Relaxed structures: TaC

In TaC, one Ta atom in 18 was replaced by Ti or Mo. All runs used one cell of 36 atoms, in which the atoms and the lattice relaxed.

TaC (P-6m2), relaxed in LDA:
{"group": "P-6m2", "cell": {"a": 3.003, "c": 2.842}, "sites": [["C", "1c", "1/3", "2/3", 0], ["Ta", "1b", 0, 0, 0.5]]}

Ti substituting for Ta in TaC (P-6m2), 1 in 18, relaxed in LDA:
{"group": "R3m", "cell": {"a": 9.005, "c": 17.006}, "sites": [["C", "9b", 0.1105, 0.5553, 0.833], ["C", "9b", 0.1106, 0.5553, 0.6669], ["C", "9b", 0.1107, 0.5554, 0.1665], ["C", "9b", 0.1107, 0.5554, 0.5001], ["C", "9b", 0.1108, 0.5554, 0.9995], ["C", "9b", 0.111, 0.5555, 0.334], ["Ta", "3a", 0, 0, 0.2469], ["Ta", "3a", 0, 0, 0.4155], ["Ta", "3a", 0, 0, 0.5838], ["Ta", "3a", 0, 0, 0.7516], ["Ta", "3a", 0, 0, 0.9194], ["Ta", "18c", 0.0003, 0.3334, 0.5833], ["Ta", "18c", 0.0018, 0.3339, 0.0833], ["Ti", "3a", 0, 0, 0.0829]]}

Mo substituting for Ta in TaC (P-6m2), 1 in 18, relaxed in LDA:
{"group": "R3m", "cell": {"a": 8.988, "c": 17.038}, "sites": [["C", "9b", 0.1099, 0.2197, 0.0008], ["C", "9b", 0.11, 0.22, 0.1658], ["C", "9b", 0.1108, 0.5554, 0.1661], ["C", "9b", 0.1108, 0.5554, 0.0004], ["C", "9b", 0.1109, 0.2218, 0.6664], ["C", "9b", 0.111, 0.2219, 0.8338], ["Mo", "3a", 0, 0, 0.0834], ["Ta", "3a", 0, 0, 0.2489], ["Ta", "3a", 0, 0, 0.4163], ["Ta", "3a", 0, 0, 0.5834], ["Ta", "3a", 0, 0, 0.7502], ["Ta", "3a", 0, 0, 0.9176], ["Ta", "18c", 0, 0.333, 0.5833], ["Ta", "18c", 0.0032, 0.336, 0.75]]}
